Hexagonal TaMo2C from first principles

The starting structure is that of Nb2AlC (P6_3/mmc), with Al replaced by Ta and Nb replaced by Mo.

Method
r2SCAN: meta-GGA DFT (our DFT code), gave the structure
HSE06: hybrid DFT (our DFT code), relaxed for itself
PBEsol: plane-wave DFT (our DFT code), relaxed for itself
MACE-MPA-0: machine-learned potential, relaxed for itself

Computing times, on virtual CPUs of a shared Intel Xeon server
Method | k-points | One run
r2SCAN (our DFT code) | 13×13×3 | 51 s on 1 CPU
r2SCAN (VASP) | 13×13×3 | not given
PBEsol (our DFT code) | 13×13×3 | 36 s on 1 CPU
OFR2 (VASP) | 13×13×3 | not given
SCAN (GPAW) | 13×13×3 | not given
HSE06 (our DFT code) | 11×11×3 | 46 s on 6 CPUs
MACE-MPA-0 | n/a | under 1 s on 1 CPU
PBEsol+DMFT (w2dynamics) | 16×16×4 | not given
One run is the wall time to compute the 8-atom cell from scratch, at fixed geometry with those k-points, plus any analysis of its bands, orbitals and charges, which differs between methods. DMFT's k-points and times are for primitive cells, which can have fewer atoms, and one run covers its bands and all the iterations of its loop.

The formation energy's elemental references include diamond-cubic C. HSE06 tends to make a metal's bands too wide and its moments too large, so a GGA is often nearer to measurement. The density of states is a broadened average over interpolated bands, and can be 20% or more from the value at the Fermi level itself.

Structure
Hexagonal, P63/mmc (No. 194), with a = 3.017 Å, c = 14.261 Å
C 2a (0, 0, 0)
Mo 4f (1/3, 2/3, 0.0831)
Ta 2d (2/3, 1/3, 1/4)

Properties
Method | Formation energy (eV/atom) | Volume per atom (Å³) | Density of states at E_F (states/eV per atom) | Highest phonon at Γ (cm⁻¹)
r2SCAN | −0.046 | 14.05 | 0.70 | n/a
HSE06 | −0.050 | 13.88 | 0.55 | n/a
PBEsol | −0.060 | 13.80 | 0.74 | 676
MACE-MPA-0 | −0.043 | 14.06 | n/a | 494

It has no band gap in r2SCAN, and the states at the Fermi level are mainly Mo d and Ta d. It has none in HSE06 either. Dynamical mean-field theory (PBEsol+DMFT in w2dynamics; U = 3.2 eV and J = 0.53 eV on Mo d) describes the paramagnet at 600 K. Such results depend on U and J. The paramagnet is a Fermi liquid. It has a mass enhancement of 1.0 and no large unscreened d moment.

Stability
At 0 K, PBEsol finds almost no stiffness against one strain.